Relaxed structures: V6O13

Biaxial strain was applied to V6O13 in the (001) plane. Positive strain is tensile. The atoms and the rest of the lattice relaxed, so that the only stress is the imposed one.

V6O13 (C2/m), spin-polarized, relaxed in PBE:
{"group": "C2/m", "cell": {"a": 11.936, "b": 3.68, "c": 10.251, "beta": 100.72}, "sites": [["O", "2b", 0, 0.5, 0], ["O", "4i", 0.0635, 0.5, 0.4063], ["O", "4i", 0.113, 0.5, 0.8048], ["O", "4i", 0.1215, 0, 0.6159], ["O", "4i", 0.1756, 0.5, 0.1974], ["O", "4i", 0.1801, 0, 0.0009], ["O", "4i", 0.2466, 0, 0.4031], ["V", "4i", 0.0885, 0.5, 0.6395], ["V", "4i", 0.1466, 0.5, 0.9974], ["V", "4i", 0.2086, 0.5, 0.3605]]}

V6O13 (C2/m), -0.5% biaxial strain in the (001) plane, spin-polarized, relaxed in PBE:
{"group": "C2/m", "cell": {"a": 11.876, "b": 3.662, "c": 10.3, "beta": 100.63}, "sites": [["O", "2b", 0, 0.5, 0], ["O", "4i", 0.0636, 0.5, 0.4057], ["O", "4i", 0.1129, 0.5, 0.8053], ["O", "4i", 0.1214, 0, 0.6159], ["O", "4i", 0.1753, 0.5, 0.1967], ["O", "4i", 0.1797, 0, 0.0009], ["O", "4i", 0.2462, 0, 0.4021], ["V", "4i", 0.0889, 0.5, 0.6409], ["V", "4i", 0.1467, 0.5, 0.9972], ["V", "4i", 0.2079, 0.5, 0.3588]]}

V6O13 (C2/m), -1% biaxial strain in the (001) plane, spin-polarized, relaxed in PBE:
{"group": "C2/m", "cell": {"a": 11.817, "b": 3.643, "c": 10.358, "beta": 100.53}, "sites": [["O", "2b", 0, 0.5, 0], ["O", "4i", 0.0636, 0.5, 0.4049], ["O", "4i", 0.1129, 0.5, 0.8059], ["O", "4i", 0.1212, 0, 0.6161], ["O", "4i", 0.175, 0.5, 0.1958], ["O", "4i", 0.1793, 0, 0.0008], ["O", "4i", 0.2458, 0, 0.4007], ["V", "4i", 0.0893, 0.5, 0.6426], ["V", "4i", 0.1468, 0.5, 0.997], ["V", "4i", 0.2071, 0.5, 0.3569]]}

V6O13 (C2/m), -1.5% biaxial strain in the (001) plane, spin-polarized, relaxed in PBE:
{"group": "C2/m", "cell": {"a": 11.757, "b": 3.625, "c": 10.43, "beta": 100.42}, "sites": [["O", "2b", 0, 0.5, 0], ["O", "4i", 0.0636, 0.5, 0.4036], ["O", "4i", 0.113, 0.5, 0.8067], ["O", "4i", 0.121, 0, 0.6163], ["O", "4i", 0.1747, 0.5, 0.1946], ["O", "4i", 0.1788, 0, 0.0007], ["O", "4i", 0.2454, 0, 0.399], ["V", "4i", 0.0897, 0.5, 0.6448], ["V", "4i", 0.1469, 0.5, 0.997], ["V", "4i", 0.2063, 0.5, 0.3545]]}

V6O13 (C2/m), -1.5% biaxial strain in the (001) plane, other dimensions held, spin-polarized, relaxed in PBE:
{"group": "C2/m", "cell": {"a": 11.757, "b": 3.625, "c": 10.245, "beta": 100.56}, "sites": [["O", "2b", 0, 0.5, 0], ["O", "4i", 0.0643, 0.5, 0.407], ["O", "4i", 0.113, 0.5, 0.8054], ["O", "4i", 0.1205, 0, 0.6144], ["O", "4i", 0.1751, 0.5, 0.1956], ["O", "4i", 0.1788, 0, 0.0008], ["O", "4i", 0.2454, 0, 0.4023], ["V", "4i", 0.0891, 0.5, 0.6403], ["V", "4i", 0.1469, 0.5, 0.9966], ["V", "4i", 0.2076, 0.5, 0.3583]]}
